Crystal record: Co2IrAl3 (P-3m1)

Co2IrAl3 was derived from CoAl (Pm-3m) by replacing 33.3% of the Co by Ir in an ordered pattern.

VASP relaxed the cell in PBEsol, with PBE PAW potentials (Al, Co, Ir), a 450 eV cutoff, Gaussian smearing of 0.1 eV. A copy was also relaxed with the machine-learned potential MACE-MPA-0.

Computing times, on virtual CPUs of a shared server
Method | k-points | One run
PBEsol (VASP) | 11×11×8 | 68 s on 1 CPU
SCAN (VASP) | 11×11×8 | 7 min on 1 CPU
MACE-MPA-0 | n/a | under 1 s on 1 CPU
One run is the wall time to compute the 6-atom cell from scratch, at fixed geometry with those k-points, plus any analysis of its bands, orbitals and charges, which differs between methods.

The properties listed below are for a state with no moment on Co. The plasma energy is the unscreened one, from the bands' slopes on the Fermi surface, which was sampled on a fine grid of its own, and not on the k-mesh. It is not the plasmon's energy, which is shifted by transitions between bands. Among metals that have been measured, Drude fits to optical data mostly come within 10% of such values for simple and noble metals. They are up to about 40% lower for transition metals and their compounds, and lower still for strongly correlated ones. The mean over directions is a root mean square. Spin-orbit coupling can matter with Ir: in tests on metals with 5d elements, it lowered the plasma energy by 5% typically and 17% at most. The product ρλ of resistivity and mean free path follows from the Fermi surface alone, which was sampled on a fine grid of its own, and not on the k-mesh. It assumes one mean free path λ for all electrons, and gives neither ρ nor λ by itself. The smaller it is, the less resistivity a thin film's or wire's surfaces add. As a guide to real films it is rough: among metals that have been measured, fits to resistivity against thickness match it for some, and are larger for most, at times tenfold. The mean over directions is a harmonic one. Spin-orbit coupling can matter with Ir: in tests on W and Pt, it raised ρλ by 10 to 25%.

The crystal is trigonal (P-3m1). Its primitive cell in extended XYZ format, in Å:
6
Lattice="2.8861 0 2.8861 0 2.8861 2.8861 -2.8984 -2.8984 2.8984" pbc="T T T"
Al -0.041 -0.041 0.041
Al -0.004 -0.004 2.89
Al 0.033 0.033 5.74
Ir -1.453 -1.453 4.339
Co 1.444 1.444 4.329
Co -1.452 -1.452 1.452

Method | Formation energy (eV/atom) | Volume per atom (Å³) | Drude plasma energy (mean over directions), in eV | Resistivity times mean free path, ρλ (mean over directions), in 10⁻¹⁶ Ω m²
PBEsol | −0.728 | 12.07 | 4.17 | 16.0
MACE-MPA-0 | −0.717 | 12.42 | n/a | n/a

It has no band gap in PBEsol, and the states at the Fermi level are mainly Co d.

At 0 K, PBEsol finds no imaginary vibration at the zone centre. Its PBEsol energy of mixing from CoAl and IrAl in the Pm-3m structure is +6 meV/atom.